Relaxed structures: Ca3LaZn8

One point defect at a time was put into Ca3LaZn8: Ca vacancy (next to 3 Ca, 1 La and 12 Zn); Zn vacancy (site 1 of 4). The perfect cell has 36 atoms. Its lattice was held, and the atoms relaxed.

Ca3LaZn8 (P3), relaxed in r2SCAN:
{"group": "P3", "cell": {"a": 5.605, "c": 8.768}, "sites": [["Ca", "1a", 0, 0, 0.0007], ["Ca", "1a", 0, 0, 0.6167], ["Ca", "1b", "1/3", "2/3", 0.5062], ["La", "1b", "1/3", "2/3", 0.1152], ["Zn", "1c", "2/3", "1/3", 0.0621], ["Zn", "1c", "2/3", "1/3", 0.5589], ["Zn", "3d", 0.3382, 0.169, 0.312], ["Zn", "3d", 0.5049, 0.4948, 0.8073]]}

Ca3LaZn8 (P3), relaxed in PBEsol:
{"group": "P3", "cell": {"a": 5.543, "c": 8.704}, "sites": [["Ca", "1a", 0, 0, 0.0003], ["Ca", "1a", 0, 0, 0.6172], ["Ca", "1b", "1/3", "2/3", 0.5054], ["La", "1b", "1/3", "2/3", 0.116], ["Zn", "1c", "2/3", "1/3", 0.062], ["Zn", "1c", "2/3", "1/3", 0.5589], ["Zn", "3d", 0.3363, 0.168, 0.3115], ["Zn", "3d", 0.5035, 0.4963, 0.8078]]}

A neutral Ca vacancy (next to 3 Ca, 1 La and 12 Zn) in Ca3LaZn8 (P3), 36-atom cell, relaxed in r2SCAN:
{"group": "R3", "cell": {"a": 9.709, "c": 26.305}, "sites": [["Ca", "3a", 0, 0, 0.1618], ["Ca", "3a", 0, 0, 0.8283], ["Ca", "9b", 0.003, 0.6753, 0.669], ["Ca", "9b", 0.0433, 0.6674, 0.1338], ["La", "3a", 0, 0, 0.2968], ["La", "3a", 0, 0, 0.6116], ["La", "3a", 0, 0, 0.9627], ["Zn", "9b", 0.0001, 0.1745, 0.3951], ["Zn", "9b", 0.0002, 0.5238, 0.5628], ["Zn", "9b", 0.0017, 0.3524, 0.4798], ["Zn", "9b", 0.003, 0.3345, 0.6467], ["Zn", "9b", 0.02, 0.4872, 0.8968], ["Zn", "9b", 0.156, 0.3536, 0.563], ["Zn", "9b", 0.16, 0.4931, 0.7318], ["Zn", "9b", 0.1663, 0.0012, 0.729]]}

A neutral Ca vacancy (next to 3 Ca, 1 La and 12 Zn) in Ca3LaZn8 (P3), 36-atom cell, relaxed in PBEsol:
{"group": "R3", "cell": {"a": 9.602, "c": 26.113}, "sites": [["Ca", "3a", 0, 0, 0.1624], ["Ca", "3a", 0, 0, 0.8286], ["Ca", "9b", 0.0029, 0.6743, 0.6687], ["Ca", "9b", 0.0398, 0.6673, 0.1331], ["La", "3a", 0, 0, 0.2959], ["La", "3a", 0, 0, 0.6138], ["La", "3a", 0, 0, 0.962], ["Zn", "9b", 0.0002, 0.172, 0.3953], ["Zn", "9b", 0.0002, 0.5197, 0.5629], ["Zn", "9b", 0.0014, 0.3505, 0.4799], ["Zn", "9b", 0.0028, 0.3352, 0.6466], ["Zn", "9b", 0.0159, 0.4901, 0.8969], ["Zn", "9b", 0.1584, 0.3495, 0.5632], ["Zn", "9b", 0.1621, 0.4954, 0.7316], ["Zn", "9b", 0.1665, 0.0011, 0.729]]}

A neutral Zn vacancy (site 1 of 4) in Ca3LaZn8 (P3), 36-atom cell, relaxed in r2SCAN:
{"group": "R3", "cell": {"a": 9.709, "c": 26.305}, "sites": [["Ca", "9b", 0, 0.6673, 0.8302], ["Ca", "9b", 0.0002, 0.335, 0.3349], ["Ca", "9b", 0.0008, 0.3322, 0.1288], ["La", "9b", 0.0016, 0.6668, 0.9597], ["Zn", "3a", 0, 0, 0.3159], ["Zn", "3a", 0, 0, 0.48], ["Zn", "3a", 0, 0, 0.646], ["Zn", "3a", 0, 0, 0.8137], ["Zn", "3a", 0, 0, 0.9759], ["Zn", "9b", 0.0002, 0.8379, 0.7309], ["Zn", "9b", 0.0005, 0.1608, 0.231], ["Zn", "9b", 0.1563, 0.1562, 0.0629], ["Zn", "9b", 0.1637, 0.1636, 0.398], ["Zn", "9b", 0.1647, 0.0002, 0.5627], ["Zn", "9b", 0.1661, 0.0002, 0.8956]]}

A neutral Zn vacancy (site 1 of 4) in Ca3LaZn8 (P3), 36-atom cell, relaxed in PBEsol:
{"group": "R3", "cell": {"a": 9.602, "c": 26.113}, "sites": [["Ca", "9b", 0.0003, 0.335, 0.3347], ["Ca", "9b", 0.0007, 0.3347, 0.7951], ["Ca", "9b", 0.0007, 0.6673, 0.8306], ["La", "9b", 0.0016, 0.6668, 0.9597], ["Zn", "3a", 0, 0, 0.3156], ["Zn", "3a", 0, 0, 0.48], ["Zn", "3a", 0, 0, 0.6461], ["Zn", "3a", 0, 0, 0.8136], ["Zn", "3a", 0, 0, 0.9763], ["Zn", "9b", 0.0005, 0.8365, 0.7308], ["Zn", "9b", 0.0005, 0.1619, 0.231], ["Zn", "9b", 0.1582, 0.1579, 0.0629], ["Zn", "9b", 0.1651, 0.1649, 0.3979], ["Zn", "9b", 0.1656, 0.0001, 0.5628], ["Zn", "9b", 0.1667, 0.4997, 0.5624]]}
